Relaxed structures: AgInTe2

Films of AgInTe2 with (110) faces were cut to different thicknesses. Each has the bulk's composition, and bare surfaces. The in-plane lattice was held at the bulk's, and all atoms relaxed.

The (110) surface of AgInTe2 (I-42d), 4.6 Å film, relaxed in PBE (VASP):
8
Lattice="7.9872 0 0 -2.5869 7.5567 0 0 0 15.3748" pbc="T T F"
Te 4.37 2.793 6.048
Te -1.175 6.43 6.576
In 3.711 0.387 7.187
Ag 6.538 3.614 7.482
Ag 2.544 3.614 7.892
In 7.705 0.387 8.188
Te 2.819 6.43 8.798
Te 0.376 2.793 9.327

The (110) surface of AgInTe2 (I-42d), 7.0 Å film, relaxed in PBE (VASP):
12
Lattice="7.9872 0 0 -2.5869 7.5567 0 0 0 17.6968" pbc="T T F"
Te 4.025 2.803 6.187
Te -1.301 6.601 6.49
In 3.736 0.266 7.193
Ag 6.324 3.891 7.22
In 7.985 0.001 8.848
Te 0.347 2.839 8.841
Ag 3.476 3.224 8.848
Te 2.827 6.308 8.856
Ag 3.767 0.314 10.476
In 6.359 3.936 10.504
Te -1.266 6.65 11.207
Te 4.052 2.841 11.509

The (110) surface of AgInTe2 (I-42d), 9.3 Å film, relaxed in PBE (VASP):
16
Lattice="7.9872 0 0 -2.5869 7.5567 0 0 0 20.0188" pbc="T T F"
Te 4.05 2.823 6.105
Te -1.248 6.622 6.481
Ag 6.315 3.927 7.132
In 3.761 0.342 7.205
Ag 2.974 3.526 8.567
In -2.528 7.521 8.846
Te 0.179 2.821 8.85
Te 2.811 6.423 8.967
Te 4.104 2.644 11.052
In -1.234 3.743 11.173
Te -1.115 6.599 11.169
Ag 1.681 7.304 11.451
In 2.467 4.121 12.814
Ag 7.608 0.149 12.887
Te 0.046 2.844 13.538
Te 2.757 6.601 13.914
